Relaxed structures: CaZn11

In CaZn11, one Zn atom in 22 (site 1 of 3) was replaced by Mg, Ag or Cd. All runs used one cell of 24 atoms, in which the atoms and the lattice relaxed.

CaZn11 (I41/amd), relaxed in r2SCAN+D4:
{"group": "I4_1/amd", "origin": 2, "cell": {"a": 10.463, "c": 6.709}, "sites": [["Ca", "4a", 0, 0.25, 0.875], ["Zn", "4b", 0, 0.25, 0.375], ["Zn", "8d", 0, 0, 0.5], ["Zn", "32i", 0.1218, 0.044, 0.179]]}

Mg substituting for Zn (site 1 of 3) in CaZn11 (I41/amd), 1 in 22, relaxed in r2SCAN:
{"group": "I-4m2", "cell": {"a": 10.567, "c": 6.758}, "sites": [["Ca", "2a", 0, 0, 0], ["Ca", "2d", 0, 0.5, 0.75], ["Mg", "2b", 0, 0, 0.5], ["Zn", "2c", 0, 0.5, 0.25], ["Zn", "8i", 0, 0.2539, 0.3753], ["Zn", "16j", 0.1217, 0.2939, 0.0544], ["Zn", "16j", 0.1226, 0.2078, 0.6968]]}

Mg substituting for Zn (site 1 of 3) in CaZn11 (I41/amd), 1 in 22, relaxed in PBEsol:
{"group": "I-4m2", "cell": {"a": 10.51, "c": 6.73}, "sites": [["Ca", "2a", 0, 0, 0], ["Ca", "2d", 0, 0.5, 0.75], ["Mg", "2b", 0, 0, 0.5], ["Zn", "2c", 0, 0.5, 0.25], ["Zn", "8i", 0, 0.2542, 0.3755], ["Zn", "16j", 0.1213, 0.2939, 0.0535], ["Zn", "16j", 0.1223, 0.2075, 0.6975]]}

Mg substituting for Zn (site 1 of 3) in CaZn11 (I41/amd), 1 in 22, relaxed in r2SCAN+D4:
{"group": "I-4m2", "cell": {"a": 10.526, "c": 6.732}, "sites": [["Ca", "2a", 0, 0, 0], ["Ca", "2d", 0, 0.5, 0.75], ["Mg", "2b", 0, 0, 0.5], ["Zn", "2c", 0, 0.5, 0.25], ["Zn", "8i", 0, 0.2538, 0.3753], ["Zn", "16j", 0.1216, 0.2939, 0.0542], ["Zn", "16j", 0.1224, 0.2077, 0.697]]}

Mg substituting for Zn (site 1 of 3) in CaZn11 (I41/amd), 1 in 22, relaxed in HSE06:
{"group": "I-4m2", "cell": {"a": 10.748, "c": 6.864}, "sites": [["Ca", "2a", 0, 0, 0], ["Ca", "2d", 0, 0.5, 0.75], ["Mg", "2b", 0, 0, 0.5], ["Zn", "2c", 0, 0.5, 0.25], ["Zn", "8i", 0, 0.2534, 0.3753], ["Zn", "16j", 0.1217, 0.2938, 0.0544], ["Zn", "16j", 0.1224, 0.2078, 0.6967]]}

Ag substituting for Zn (site 1 of 3) in CaZn11 (I41/amd), 1 in 22, relaxed in r2SCAN:
{"group": "I-4m2", "cell": {"a": 10.565, "c": 6.71}, "sites": [["Ag", "2b", 0, 0, 0.5], ["Ca", "2a", 0, 0, 0], ["Ca", "2d", 0, 0.5, 0.75], ["Zn", "2c", 0, 0.5, 0.25], ["Zn", "8i", 0, 0.2518, 0.3762], ["Zn", "16j", 0.1213, 0.2936, 0.0551], ["Zn", "16j", 0.1224, 0.2071, 0.6956]]}

Ag substituting for Zn (site 1 of 3) in CaZn11 (I41/amd), 1 in 22, relaxed in PBEsol:
{"group": "I-4m2", "cell": {"a": 10.502, "c": 6.677}, "sites": [["Ag", "2b", 0, 0, 0.5], ["Ca", "2a", 0, 0, 0], ["Ca", "2d", 0, 0.5, 0.75], ["Zn", "2c", 0, 0.5, 0.25], ["Zn", "8i", 0, 0.2515, 0.3761], ["Zn", "16j", 0.1211, 0.294, 0.0541], ["Zn", "16j", 0.1221, 0.2065, 0.6965]]}

Ag substituting for Zn (site 1 of 3) in CaZn11 (I41/amd), 1 in 22, relaxed in r2SCAN+D4:
{"group": "I-4m2", "cell": {"a": 10.522, "c": 6.682}, "sites": [["Ag", "2b", 0, 0, 0.5], ["Ca", "2a", 0, 0, 0], ["Ca", "2d", 0, 0.5, 0.75], ["Zn", "2c", 0, 0.5, 0.25], ["Zn", "8i", 0, 0.2518, 0.3762], ["Zn", "16j", 0.1212, 0.2937, 0.0549], ["Zn", "16j", 0.1223, 0.207, 0.6959]]}

Ag substituting for Zn (site 1 of 3) in CaZn11 (I41/amd), 1 in 22, relaxed in HSE06:
{"group": "I-4m2", "cell": {"a": 10.745, "c": 6.812}, "sites": [["Ag", "2b", 0, 0, 0.5], ["Ca", "2a", 0, 0, 0], ["Ca", "2d", 0, 0.5, 0.75], ["Zn", "2c", 0, 0.5, 0.25], ["Zn", "8i", 0, 0.2509, 0.3761], ["Zn", "16j", 0.1213, 0.2938, 0.0552], ["Zn", "16j", 0.1222, 0.2069, 0.6956]]}

Cd substituting for Zn (site 1 of 3) in CaZn11 (I41/amd), 1 in 22, relaxed in r2SCAN:
{"group": "I-4m2", "cell": {"a": 10.579, "c": 6.764}, "sites": [["Ca", "2a", 0, 0, 0], ["Ca", "2d", 0, 0.5, 0.75], ["Cd", "2b", 0, 0, 0.5], ["Zn", "2c", 0, 0.5, 0.25], ["Zn", "8i", 0, 0.2565, 0.3765], ["Zn", "16j", 0.1214, 0.2926, 0.0546], ["Zn", "16j", 0.1231, 0.2085, 0.6964]]}

Cd substituting for Zn (site 1 of 3) in CaZn11 (I41/amd), 1 in 22, relaxed in PBEsol:
{"group": "I-4m2", "cell": {"a": 10.516, "c": 6.736}, "sites": [["Ca", "2a", 0, 0, 0], ["Ca", "2d", 0, 0.5, 0.75], ["Cd", "2b", 0, 0, 0.5], ["Zn", "2c", 0, 0.5, 0.25], ["Zn", "8i", 0, 0.2564, 0.3764], ["Zn", "16j", 0.1211, 0.2928, 0.0537], ["Zn", "16j", 0.1228, 0.2081, 0.6972]]}

Cd substituting for Zn (site 1 of 3) in CaZn11 (I41/amd), 1 in 22, relaxed in r2SCAN+D4:
{"group": "I-4m2", "cell": {"a": 10.536, "c": 6.736}, "sites": [["Ca", "2a", 0, 0, 0], ["Ca", "2d", 0, 0.5, 0.75], ["Cd", "2b", 0, 0, 0.5], ["Zn", "2c", 0, 0.5, 0.25], ["Zn", "8i", 0, 0.2564, 0.3764], ["Zn", "16j", 0.1213, 0.2927, 0.0544], ["Zn", "16j", 0.123, 0.2084, 0.6967]]}

Cd substituting for Zn (site 1 of 3) in CaZn11 (I41/amd), 1 in 22, relaxed in HSE06:
{"group": "I-4m2", "cell": {"a": 10.756, "c": 6.873}, "sites": [["Ca", "2a", 0, 0, 0], ["Ca", "2d", 0, 0.5, 0.75], ["Cd", "2b", 0, 0, 0.5], ["Zn", "2c", 0, 0.5, 0.25], ["Zn", "8i", 0, 0.2559, 0.3764], ["Zn", "16j", 0.1214, 0.2926, 0.0546], ["Zn", "16j", 0.123, 0.2083, 0.6964]]}
